Orthorhombic ErFe2Al10 from first principles

The starting structure is Materials Project mp-1212845.

Method
VASP relaxed the atoms and the lattice in PBE, with PBE PAW potentials (Al, Fe_pv, Er_3), a 520 eV cutoff, Gaussian smearing of 0.1 eV and 4×4×3 k-points along the computed cell's own vectors. The spins are collinear and spin–orbit coupling is left out, so no moment has an orbital part. An atom's moment is the part within a sphere round it, so the atoms' moments needn't add up to the cell's.

Computing times, on virtual CPUs of a shared Intel Xeon server
Method | k-points | Work | Runs | Total CPU time
PBE (VASP) | 4×4×3 | 1 cell of 26 atoms, relaxed | 4 | 1.8 h
A total includes any relaxation, mostly from another method's geometry, and further runs for band edges, spin states, other properties or references, whose cells and meshes can differ.

The 4f electrons of Er are frozen in the core, as in Er³⁺, so no computed moment includes theirs. By Hund's rules the free ion has 9 μB, from spin and orbit together, and a crystal's field can lower that. The PBE formation energy is against the pure elements, each relaxed by the same method, and has no fitted corrections. In a test on known compounds, such values lay typically 0.05 eV per atom from measured enthalpies, and over 0.18 in one case of ten. It doesn't show whether the crystal is stable against other compounds.

Structure
The crystal is orthorhombic (Cmcm). Its 26-atom cell in POSCAR format:
ErFe2Al10
1.0
4.4611 -5.0556 0
4.4611 5.0556 0
0 0 8.9567
Al Fe Er
20 4 2
Direct
0.6255 0.3745 0.5487
0.3745 0.6255 0.4513
0.3745 0.6255 0.0487
0.6255 0.3745 0.9513
0.227 0.227 0.5
0.773 0.773 0.5
0.773 0.773 0
0.227 0.227 0
0.843 0.157 0.0967
0.157 0.843 0.9033
0.157 0.843 0.5967
0.843 0.157 0.4033
0.8651 0.5852 0.75
0.1349 0.4148 0.25
0.4148 0.1349 0.75
0.5852 0.8651 0.25
0.2194 0.4776 0.75
0.7806 0.5224 0.25
0.5224 0.7806 0.75
0.4776 0.2194 0.25
0 0.5 0.5
0 0.5 0
0.5 0 0
0.5 0 0.5
0.8736 0.1264 0.75
0.1264 0.8736 0.25

Spin moments in μB, without the 4f electrons of Er, in the same order of atoms:
PBE: 0.00 0.00 0.00 0.00 0.00 0.00 0.00 0.00 0.00 0.00 0.00 0.00 0.00 0.00 0.00 0.00 0.00 0.00 0.00 0.00 0.00 0.00 0.00 0.00 0.00 0.00

Results
Property | Method and value
Net spin moment of the 26-atom cell, without the 4f electrons of Er | PBE gives 0.00 μB
Formation energy | PBE gives −0.350 eV/atom
Volume | PBE gives 15.54 Å³ per atom

In PBE the state given has no atom with a moment of 0.1 μB or more, and no gap or one of under 0.1 eV. Its spins started with sizes of 3 μB on Fe. The crystal was first relaxed from a start with parallel spins, and two other patterns of signs were then tried at that geometry. Both ended with much the same moments as the first. An order that wasn't tried may lie lower. The relaxation kept the symmetry of the atoms and their starting spins. Any distortions of under 0.02 Å were then averaged out.